Relaxed structures: Nb4AlC2

In Nb4AlC2, one Al atom in 4 was replaced by Ge, Cd or Sn. All runs used one cell of 28 atoms, in which the atoms and the lattice relaxed.

Nb4AlC2 (Cmcm), relaxed in r2SCAN:
{"group": "Cmcm", "cell": {"a": 3.288, "b": 10.586, "c": 11.294}, "sites": [["Al", "4c", 0, 0.1071, 0.25], ["C", "8f", 0, 0.364, 0.0608], ["Nb", "4a", 0, 0, 0], ["Nb", "4c", 0, 0.4149, 0.25], ["Nb", "8f", 0, 0.2624, 0.607]]}

Nb4AlC2 (Cmcm), relaxed in r2SCAN+SOC:
{"group": "Cmcm", "cell": {"a": 3.288, "b": 10.588, "c": 11.293}, "sites": [["Al", "4c", 0, 0.1071, 0.25], ["C", "8f", 0, 0.364, 0.0609], ["Nb", "4a", 0, 0, 0], ["Nb", "4c", 0, 0.4149, 0.25], ["Nb", "8f", 0, 0.2624, 0.607]]}

Nb4AlC2 (Cmcm), relaxed in HISS:
{"group": "Cmcm", "cell": {"a": 3.266, "b": 10.484, "c": 11.217}, "sites": [["Al", "4c", 0, 0.1069, 0.25], ["C", "8f", 0, 0.3636, 0.0611], ["Nb", "4a", 0, 0, 0], ["Nb", "4c", 0, 0.4144, 0.25], ["Nb", "8f", 0, 0.2624, 0.6067]]}

Nb4AlC2 (Cmcm), relaxed in HSE06:
{"group": "Cmcm", "cell": {"a": 3.274, "b": 10.511, "c": 11.248}, "sites": [["Al", "4c", 0, 0.1072, 0.25], ["C", "8f", 0, 0.3639, 0.061], ["Nb", "4a", 0, 0, 0], ["Nb", "4c", 0, 0.4144, 0.25], ["Nb", "8f", 0, 0.2622, 0.6067]]}

Ge substituting for Al in Nb4AlC2 (Cmcm), 1 in 4, relaxed in r2SCAN:
28
Lattice="1.647 5.2851 0 -6.5885 0.0001 0 3.2943 -0.0001 11.2584" pbc="T T T"
Nb 1.643 5.284 0.007
C -3.296 3.849 0.699
C 0.002 3.84 0.691
Nb -4.931 2.493 1.217
Nb -1.658 2.498 1.215
Ge -3.282 1.116 2.815
Al -0.011 1.13 2.815
Nb -3.286 4.44 2.815
Nb -0.008 4.389 2.815
Nb -1.658 2.498 4.414
Nb 1.658 2.493 4.412
C -3.296 3.849 4.93
C 0.002 3.84 4.938
Nb -1.643 5.282 5.64
Nb 1.643 5.284 5.622
C -1.649 1.443 6.312
C 1.648 1.441 6.31
Nb -3.294 2.784 6.834
Nb 0 2.778 6.829
Nb -1.647 0.896 8.445
Nb 1.647 0.896 8.443
Al -1.647 4.156 8.442
Al 1.647 4.156 8.446
Nb 0 2.784 10.053
Nb 3.294 2.778 10.059
C -1.646 1.441 10.578
C 1.645 1.443 10.576
Nb 1.651 5.282 11.248

Ge substituting for Al in Nb4AlC2 (Cmcm), 1 in 4, relaxed in HISS:
28
Lattice="1.6357 5.2297 0 -6.543 0 0 3.2715 0 11.1844" pbc="T T T"
Nb -3.268 0 -0.001
Nb -0.004 0 0.006
C -3.272 3.802 0.697
C 0.001 3.793 0.691
Nb -4.897 2.461 1.204
Nb -1.647 2.464 1.203
Ge -3.262 1.102 2.796
Al -0.009 1.113 2.796
Nb -0.008 4.337 2.796
Nb -3.264 4.381 2.796
Nb -1.647 2.464 4.389
Nb 1.646 2.461 4.388
C -3.272 3.802 4.895
C 0.001 3.793 4.901
Nb -3.268 0 5.593
Nb -0.004 0 5.586
C -1.638 1.434 6.274
C 1.637 1.432 6.272
Nb -3.271 2.76 6.786
Nb 0 2.755 6.78
Nb -1.636 0.894 8.389
Nb 1.636 0.894 8.388
Al -1.636 4.117 8.388
Al 1.636 4.117 8.389
Nb 0.001 2.76 9.991
Nb 3.271 2.755 9.997
C -1.635 1.432 10.505
C 1.634 1.434 10.503

Ge substituting for Al in Nb4AlC2 (Cmcm), 1 in 4, relaxed in HSE06:
28
Lattice="1.6389 5.2465 0 -6.5559 0.0001 0 3.2779 -0.0001 11.215" pbc="T T T"
Nb -3.274 0 0
Nb -0.004 0 0.005
C -3.279 3.817 0.696
C 0.001 3.809 0.691
Nb -4.907 2.474 1.208
Nb -1.65 2.477 1.206
Ge -3.268 1.108 2.804
Al -0.009 1.119 2.804
Nb -3.27 4.397 2.804
Nb -0.008 4.351 2.804
Nb -1.65 2.477 4.401
Nb 1.649 2.473 4.4
C -3.279 3.817 4.911
C 0.001 3.809 4.917
Nb -3.274 0 5.608
Nb -0.004 0 5.602
C -1.641 1.435 6.29
C 1.64 1.434 6.288
Nb -3.277 2.765 6.805
Nb 0 2.76 6.799
Nb -1.639 0.895 8.412
Nb 1.639 0.895 8.41
Al -1.639 4.127 8.411
Al 1.639 4.127 8.412
Nb 0.001 2.765 10.017
Nb 3.278 2.76 10.023
C -1.638 1.434 10.534
C 1.637 1.435 10.533

Cd substituting for Al in Nb4AlC2 (Cmcm), 1 in 4, relaxed in r2SCAN:
28
Lattice="1.6497 5.3393 0 -6.5966 -0.0007 0 3.2983 0.0003 11.315" pbc="T T T"
C -3.294 3.894 0.68
C -0.003 3.911 0.666
Nb -4.969 2.574 1.16
Nb -1.626 2.587 1.181
Cd -3.303 1.133 2.829
Al 0.006 1.166 2.829
Nb -3.337 4.382 2.829
Nb 0.039 4.379 2.829
Nb -1.626 2.587 4.477
Nb 1.627 2.574 4.497
C -3.294 3.894 4.977
C -0.003 3.911 4.992
Nb 0 0.002 5.664
Nb -1.649 5.312 5.74
C -1.648 1.452 6.349
C 1.648 1.446 6.359
Nb -3.297 2.786 6.873
Nb -0.001 2.787 6.885
Nb -1.649 0.9 8.486
Nb 1.649 0.9 8.487
Al -1.649 4.191 8.482
Al 1.649 4.192 8.49
Nb 0.001 2.787 10.099
Nb 3.297 2.787 10.088
C -1.651 1.446 10.613
C 1.65 1.453 10.624
Nb 1.65 5.312 11.233
Nb -3.298 0.002 11.309

Cd substituting for Al in Nb4AlC2 (Cmcm), 1 in 4, relaxed in HISS:
28
Lattice="1.64 5.2882 0 -6.5579 -0.0007 0 3.2789 0.0004 11.2336" pbc="T T T"
C -3.274 3.854 0.677
C -0.004 3.871 0.664
Nb -4.94 2.557 1.149
Nb -1.617 2.567 1.171
Cd -3.286 1.127 2.808
Al 0.009 1.154 2.808
Nb -3.312 4.338 2.808
Nb 0.035 4.337 2.808
Nb -1.617 2.567 4.446
Nb 1.618 2.557 4.468
C -3.274 3.854 4.94
C -0.004 3.871 4.952
Nb 0.001 0.003 5.62
Nb -1.64 5.26 5.694
C -1.637 1.44 6.307
C 1.637 1.435 6.317
Nb -3.277 2.752 6.822
Nb -0.002 2.755 6.832
Nb -1.64 0.892 8.424
Nb 1.639 0.892 8.427
Al -1.64 4.149 8.42
Al 1.639 4.15 8.431
Nb 0.002 2.753 10.028
Nb 3.277 2.756 10.018
C -1.642 1.435 10.533
C 1.642 1.441 10.544
Nb -3.278 0.002 11.231
Nb 1.639 5.26 11.156

Cd substituting for Al in Nb4AlC2 (Cmcm), 1 in 4, relaxed in HSE06:
28
Lattice="1.643 5.3033 0 -6.5698 -0.0007 0 3.2849 0.0003 11.2647" pbc="T T T"
C -3.28 3.867 0.677
C -0.004 3.884 0.664
Nb -4.949 2.563 1.151
Nb -1.619 2.575 1.174
Cd -3.291 1.13 2.816
Al 0.009 1.161 2.816
Nb -3.321 4.349 2.816
Nb 0.038 4.348 2.816
Nb -1.619 2.575 4.458
Nb 1.621 2.563 4.481
C -3.28 3.867 4.955
C -0.004 3.884 4.968
Nb 0.001 0.003 5.636
Nb -1.643 5.275 5.71
C -1.641 1.443 6.323
C 1.64 1.437 6.334
Nb -3.283 2.761 6.841
Nb -0.002 2.763 6.851
Nb -1.643 0.895 8.447
Nb 1.642 0.896 8.45
Al -1.643 4.161 8.444
Al 1.642 4.161 8.454
Nb 3.283 2.764 10.046
Nb 0.002 2.761 10.056
C -1.644 1.436 10.563
C 1.644 1.443 10.574
Nb 1.642 5.276 11.187
Nb -3.284 0.003 11.261

Sn substituting for Al in Nb4AlC2 (Cmcm), 1 in 4, relaxed in r2SCAN:
28
Lattice="1.6529 5.3235 0 -6.6097 -0.0006 0 3.3049 0.0003 11.3523" pbc="T T T"
C -3.305 3.881 0.675
C 0.002 3.895 0.662
Nb -4.979 2.544 1.161
Nb -1.629 2.559 1.17
Sn -3.3 1.116 2.838
Al -0.002 1.145 2.838
Nb 0.041 4.335 2.838
Nb -3.345 4.355 2.838
Nb 1.631 2.545 4.515
Nb -1.629 2.559 4.506
C -3.305 3.881 5.001
C 0.002 3.895 5.014
Nb -0.002 0.001 5.701
Nb -1.65 5.315 5.739
C -1.652 1.458 6.38
C 1.651 1.455 6.39
Nb -3.304 2.794 6.905
Nb -0.001 2.79 6.914
Nb -1.653 0.902 8.512
Nb 1.652 0.902 8.516
Al -1.652 4.191 8.513
Al 1.652 4.191 8.515
Nb 0.001 2.794 10.123
Nb 3.304 2.791 10.115
C -1.654 1.454 10.638
C 1.653 1.459 10.648
Nb -3.307 0.001 11.328
Nb 1.654 5.316 11.289

Sn substituting for Al in Nb4AlC2 (Cmcm), 1 in 4, relaxed in r2SCAN+SOC:
28
Lattice="1.6529 5.3237 0 -6.6097 -0.0006 0 3.3048 0.0003 11.3512" pbc="T T T"
C -3.305 3.881 0.675
C 0.002 3.895 0.662
Nb -4.979 2.544 1.161
Nb -1.629 2.559 1.17
Sn -3.3 1.118 2.838
Al -0.002 1.146 2.838
Nb 0.041 4.337 2.838
Nb -3.345 4.357 2.838
Nb 1.631 2.545 4.514
Nb -1.629 2.559 4.505
C -3.305 3.881 5.001
C 0.002 3.895 5.014
Nb -0.002 0.001 5.701
Nb -1.65 5.315 5.738
C -1.652 1.458 6.38
C 1.651 1.454 6.389
Nb -3.304 2.794 6.905
Nb -0.001 2.79 6.913
Nb -1.653 0.901 8.511
Nb 1.652 0.901 8.516
Al -1.652 4.19 8.512
Al 1.652 4.191 8.514
Nb 0.001 2.794 10.122
Nb 3.304 2.791 10.114
C -1.653 1.454 10.638
C 1.653 1.458 10.647
Nb -3.307 0.001 11.326
Nb 1.655 5.315 11.288

Sn substituting for Al in Nb4AlC2 (Cmcm), 1 in 4, relaxed in HISS:
28
Lattice="1.6419 5.2681 0 -6.5655 -0.0007 0 3.2827 0.0003 11.2738" pbc="T T T"
C -3.283 3.835 0.675
C 0.001 3.848 0.664
Nb -4.946 2.514 1.15
Nb -1.619 2.526 1.16
Sn -3.281 1.107 2.818
Al -0.001 1.128 2.818
Nb -3.319 4.305 2.818
Nb 0.037 4.291 2.818
Nb -1.619 2.526 4.477
Nb 1.62 2.515 4.487
C -3.283 3.835 4.962
C 0.001 3.848 4.973
Nb -0.001 0.002 5.658
Nb -1.64 5.261 5.69
C -1.64 1.448 6.34
C 1.64 1.444 6.349
Nb -3.282 2.767 6.854
Nb -0.001 2.765 6.861
Nb -1.641 0.899 8.453
Nb 1.642 0.899 8.457
Al -1.641 4.15 8.455
Al 1.642 4.15 8.456
Nb 3.282 2.765 10.049
Nb 0.001 2.767 10.057
C -1.643 1.444 10.562
C 1.642 1.448 10.571
Nb 1.643 5.261 11.221
Nb -3.284 0.002 11.252

Sn substituting for Al in Nb4AlC2 (Cmcm), 1 in 4, relaxed in HSE06:
28
Lattice="1.645 5.2844 0 -6.5778 -0.0007 0 3.2889 0.0003 11.3059" pbc="T T T"
C -3.289 3.849 0.674
C 0.002 3.863 0.663
Nb -4.955 2.524 1.154
Nb -1.622 2.537 1.163
Sn -3.286 1.11 2.826
Al -0.001 1.133 2.826
Nb -3.326 4.318 2.826
Nb 0.038 4.301 2.826
Nb -1.622 2.537 4.49
Nb 1.623 2.525 4.499
C -3.289 3.849 4.979
C 0.002 3.863 4.99
Nb -0.002 0.002 5.677
Nb -1.642 5.278 5.706
C 1.643 1.447 6.366
C -1.644 1.45 6.357
Nb -3.288 2.773 6.874
Nb -0.001 2.771 6.881
Nb -1.644 0.901 8.477
Nb 1.645 0.901 8.482
Al -1.644 4.161 8.479
Al 1.645 4.161 8.48
Nb 0.001 2.773 10.085
Nb 3.288 2.771 10.077
C -1.646 1.446 10.593
C 1.645 1.451 10.602
Nb -3.29 0.002 11.282
Nb 1.646 5.278 11.253
